Relaxed structures: Y2ScNiCu2Al3

In Y2ScNiCu2Al3, every Sc atom was replaced by Ti, Zr or Hf. Each began in the structure of Y2ScNiCu2Al3, and the atoms and the lattice relaxed within its symmetry.

Y2ScNiCu2Al3 (Amm2), relaxed in PBEsol (our DFT code):
{"group": "Amm2", "cell": {"a": 3.921, "b": 11.834, "c": 6.812}, "sites": [["Al", "2b", 0.5, 0, 0.0296], ["Al", "4e", 0.5, 0.1153, 0.6716], ["Cu", "4e", 0.5, 0.1593, 0.2959], ["Ni", "2a", 0, 0, 0.7821], ["Sc", "2a", 0, 0, 0.3871], ["Y", "4d", 0, 0.2057, 0.0001]]}

Y2ScNiCu2Al3 (Amm2), relaxed in vdW-DF3-opt2 (Quantum ESPRESSO):
{"group": "Amm2", "cell": {"a": 3.931, "b": 11.877, "c": 6.833}, "sites": [["Al", "2b", 0.5, 0, 0.0299], ["Al", "4e", 0.5, 0.1153, 0.6715], ["Cu", "4e", 0.5, 0.159, 0.2961], ["Ni", "2a", 0, 0, 0.7817], ["Sc", "2a", 0, 0, 0.3872], ["Y", "4d", 0, 0.2056, 0]]}

Y2ScNiCu2Al3 (Amm2), relaxed in LDA (VASP):
{"group": "Amm2", "cell": {"a": 3.882, "b": 11.738, "c": 6.738}, "sites": [["Al", "2b", 0.5, 0, 0.0302], ["Al", "4e", 0.5, 0.1152, 0.6714], ["Cu", "4e", 0.5, 0.1594, 0.2959], ["Ni", "2a", 0, 0, 0.7824], ["Sc", "2a", 0, 0, 0.3863], ["Y", "4d", 0, 0.2058, 0.0003]]}

Y2ScNiCu2Al3 (Amm2), relaxed in r2SCAN+rVV10 (our DFT code):
{"group": "Amm2", "cell": {"a": 3.949, "b": 11.881, "c": 6.838}, "sites": [["Al", "2b", 0.5, 0, 0.0275], ["Al", "4e", 0.5, 0.114, 0.6724], ["Cu", "4e", 0.5, 0.1586, 0.2961], ["Ni", "2a", 0, 0, 0.7816], ["Sc", "2a", 0, 0, 0.3875], ["Y", "4d", 0, 0.2058, 0.0002]]}

Y2ScNiCu2Al3 (Amm2), relaxed in HSE12s (our DFT code):
{"group": "Amm2", "cell": {"a": 3.944, "b": 12.024, "c": 6.938}, "sites": [["Al", "2b", 0.5, 0, 0.0256], ["Al", "4e", 0.5, 0.1134, 0.6735], ["Cu", "4e", 0.5, 0.1584, 0.2959], ["Ni", "2a", 0, 0, 0.7814], ["Sc", "2a", 0, 0, 0.3908], ["Y", "4d", 0, 0.2047, 0.9988]]}

Y2ScNiCu2Al3 (Amm2), relaxed in HSE06 (our DFT code):
{"group": "Amm2", "cell": {"a": 3.959, "b": 11.971, "c": 6.912}, "sites": [["Al", "2b", 0.5, 0, 0.9738], ["Al", "4e", 0.5, 0.1138, 0.3268], ["Cu", "4e", 0.5, 0.1586, 0.7041], ["Ni", "2a", 0, 0, 0.2187], ["Sc", "2a", 0, 0, 0.6096], ["Y", "4d", 0, 0.2049, 0.0009]]}

Y2TiNiCu2Al3 (Amm2), relaxed in PBEsol (our DFT code):
{"group": "Amm2", "cell": {"a": 3.853, "b": 11.76, "c": 6.741}, "sites": [["Al", "2b", 0.5, 0, 0.035], ["Al", "4e", 0.5, 0.1148, 0.6669], ["Cu", "4e", 0.5, 0.1528, 0.2991], ["Ni", "2a", 0, 0, 0.7725], ["Ti", "2a", 0, 0, 0.3951], ["Y", "4d", 0, 0.2056, 0.9997]]}

Y2TiNiCu2Al3 (Amm2), relaxed in vdW-DF3-opt2 (Quantum ESPRESSO):
{"group": "Amm2", "cell": {"a": 3.844, "b": 11.844, "c": 6.773}, "sites": [["Al", "2b", 0.5, 0, 0.0361], ["Al", "4e", 0.5, 0.1146, 0.6665], ["Cu", "4e", 0.5, 0.1526, 0.2992], ["Ni", "2a", 0, 0, 0.7732], ["Ti", "2a", 0, 0, 0.3944], ["Y", "4d", 0, 0.2055, 0.9996]]}

Y2TiNiCu2Al3 (Amm2), relaxed in r2SCAN+rVV10 (our DFT code):
{"group": "Amm2", "cell": {"a": 3.947, "b": 11.673, "c": 6.717}, "sites": [["Al", "2b", 0.5, 0, 0.0307], ["Al", "4e", 0.5, 0.1142, 0.6688], ["Cu", "4e", 0.5, 0.1512, 0.2999], ["Ni", "2a", 0, 0, 0.7687], ["Ti", "2a", 0, 0, 0.3958], ["Y", "4d", 0, 0.2059, 0.0008]]}

Y2TiNiCu2Al3 (Amm2), relaxed in HSE12s (our DFT code):
{"group": "Amm2", "cell": {"a": 4.036, "b": 11.643, "c": 6.727}, "sites": [["Al", "2b", 0.5, 0, 0.9726], ["Al", "4e", 0.5, 0.1139, 0.3306], ["Cu", "4e", 0.5, 0.1497, 0.6988], ["Ni", "2a", 0, 0, 0.2326], ["Ti", "2a", 0, 0, 0.6014], ["Y", "4d", 0, 0.2051, 0.0002]]}

Y2TiNiCu2Al3 (Amm2), relaxed in HSE06 (our DFT code):
{"group": "Amm2", "cell": {"a": 3.91, "b": 11.856, "c": 6.796}, "sites": [["Al", "2b", 0.5, 0, 0.0304], ["Al", "4e", 0.5, 0.1129, 0.6684], ["Cu", "4e", 0.5, 0.1507, 0.2998], ["Ni", "2a", 0, 0, 0.7701], ["Ti", "2a", 0, 0, 0.4009], ["Y", "4d", 0, 0.2049, 0.9982]]}

Y2ZrNiCu2Al3 (Amm2), relaxed in PBEsol (our DFT code):
{"group": "Amm2", "cell": {"a": 3.875, "b": 11.93, "c": 6.809}, "sites": [["Al", "2b", 0.5, 0, 0.0342], ["Al", "4e", 0.5, 0.1149, 0.6701], ["Cu", "4e", 0.5, 0.1596, 0.2964], ["Ni", "2a", 0, 0, 0.7831], ["Y", "4d", 0, 0.2058, 0.9987], ["Zr", "2a", 0, 0, 0.3863]]}

Y2ZrNiCu2Al3 (Amm2), relaxed in vdW-DF3-opt2 (Quantum ESPRESSO):
{"group": "Amm2", "cell": {"a": 3.884, "b": 11.974, "c": 6.835}, "sites": [["Al", "2b", 0.5, 0, 0.0345], ["Al", "4e", 0.5, 0.115, 0.6701], ["Cu", "4e", 0.5, 0.1597, 0.2964], ["Ni", "2a", 0, 0, 0.7831], ["Y", "4d", 0, 0.2057, 0.9985], ["Zr", "2a", 0, 0, 0.3864]]}

Y2ZrNiCu2Al3 (Amm2), relaxed in r2SCAN+rVV10 (our DFT code):
{"group": "Amm2", "cell": {"a": 3.945, "b": 11.922, "c": 6.794}, "sites": [["Al", "2b", 0.5, 0, 0.0312], ["Al", "4e", 0.5, 0.1138, 0.6715], ["Cu", "4e", 0.5, 0.159, 0.2968], ["Ni", "2a", 0, 0, 0.782], ["Y", "4d", 0, 0.2058, 0.9987], ["Zr", "2a", 0, 0, 0.3869]]}

Y2ZrNiCu2Al3 (Amm2), relaxed in HSE12s (our DFT code):
{"group": "Amm2", "cell": {"a": 3.922, "b": 12.117, "c": 6.871}, "sites": [["Al", "2b", 0.5, 0, 0.0319], ["Al", "4e", 0.5, 0.1118, 0.6707], ["Cu", "4e", 0.5, 0.159, 0.2966], ["Ni", "2a", 0, 0, 0.7848], ["Y", "4d", 0, 0.2041, 0.996], ["Zr", "2a", 0, 0, 0.3906]]}

Y2ZrNiCu2Al3 (Amm2), relaxed in HSE06 (our DFT code) (doubtful: it relaxed to a cell whose proportions differ from the given one's by over 8%):
{"group": "Amm2", "cell": {"a": 3.74, "b": 12.369, "c": 7.012}, "sites": [["Al", "2b", 0.5, 0, 0.0362], ["Al", "4e", 0.5, 0.1127, 0.6681], ["Cu", "4e", 0.5, 0.1583, 0.2963], ["Ni", "2a", 0, 0, 0.7869], ["Y", "4d", 0, 0.2058, 0.9976], ["Zr", "2a", 0, 0, 0.3868]]}

Y2HfNiCu2Al3 (Amm2), relaxed in PBEsol (our DFT code):
{"group": "Amm2", "cell": {"a": 3.885, "b": 11.856, "c": 6.791}, "sites": [["Al", "2b", 0.5, 0, 0.0335], ["Al", "4e", 0.5, 0.1155, 0.6706], ["Cu", "4e", 0.5, 0.1576, 0.2972], ["Hf", "2a", 0, 0, 0.3877], ["Ni", "2a", 0, 0, 0.7787], ["Y", "4d", 0, 0.2059, 0.9993]]}

Y2HfNiCu2Al3 (Amm2), relaxed in vdW-DF3-opt2 (Quantum ESPRESSO):
{"group": "Amm2", "cell": {"a": 3.885, "b": 11.906, "c": 6.818}, "sites": [["Al", "2b", 0.5, 0, 0.0339], ["Al", "4e", 0.5, 0.1156, 0.6705], ["Cu", "4e", 0.5, 0.1572, 0.2974], ["Hf", "2a", 0, 0, 0.3879], ["Ni", "2a", 0, 0, 0.7781], ["Y", "4d", 0, 0.2058, 0.9992]]}

Y2HfNiCu2Al3 (Amm2), relaxed in LDA (VASP) (doubtful: it relaxed to a cell whose proportions differ from the given one's by over 8%):
{"group": "Amm2", "cell": {"a": 3.698, "b": 12.003, "c": 6.85}, "sites": [["Al", "2b", 0.5, 0, 0.0365], ["Al", "4e", 0.5, 0.1153, 0.6682], ["Cu", "4e", 0.5, 0.1568, 0.2972], ["Hf", "2a", 0, 0, 0.3865], ["Ni", "2a", 0, 0, 0.7813], ["Y", "4d", 0, 0.2063, 0.9994]]}

Y2HfNiCu2Al3 (Amm2), relaxed in r2SCAN+rVV10 (our DFT code):
{"group": "Amm2", "cell": {"a": 3.948, "b": 11.844, "c": 6.778}, "sites": [["Al", "2b", 0.5, 0, 0.031], ["Al", "4e", 0.5, 0.1141, 0.6716], ["Cu", "4e", 0.5, 0.1567, 0.2976], ["Hf", "2a", 0, 0, 0.3884], ["Ni", "2a", 0, 0, 0.7776], ["Y", "4d", 0, 0.2059, 0.9994]]}

Y2HfNiCu2Al3 (Amm2), relaxed in HSE12s (our DFT code):
{"group": "Amm2", "cell": {"a": 3.977, "b": 11.964, "c": 6.829}, "sites": [["Al", "2b", 0.5, 0, 0.03], ["Al", "4e", 0.5, 0.1127, 0.6722], ["Cu", "4e", 0.5, 0.1575, 0.2969], ["Hf", "2a", 0, 0, 0.3922], ["Ni", "2a", 0, 0, 0.7794], ["Y", "4d", 0, 0.2044, 0.9972]]}

Y2HfNiCu2Al3 (Amm2), relaxed in HSE06 (our DFT code):
{"group": "Amm2", "cell": {"a": 3.953, "b": 11.974, "c": 6.836}, "sites": [["Al", "2b", 0.5, 0, 0.0305], ["Al", "4e", 0.5, 0.1135, 0.672], ["Cu", "4e", 0.5, 0.1572, 0.2972], ["Hf", "2a", 0, 0, 0.3908], ["Ni", "2a", 0, 0, 0.779], ["Y", "4d", 0, 0.2049, 0.9977]]}
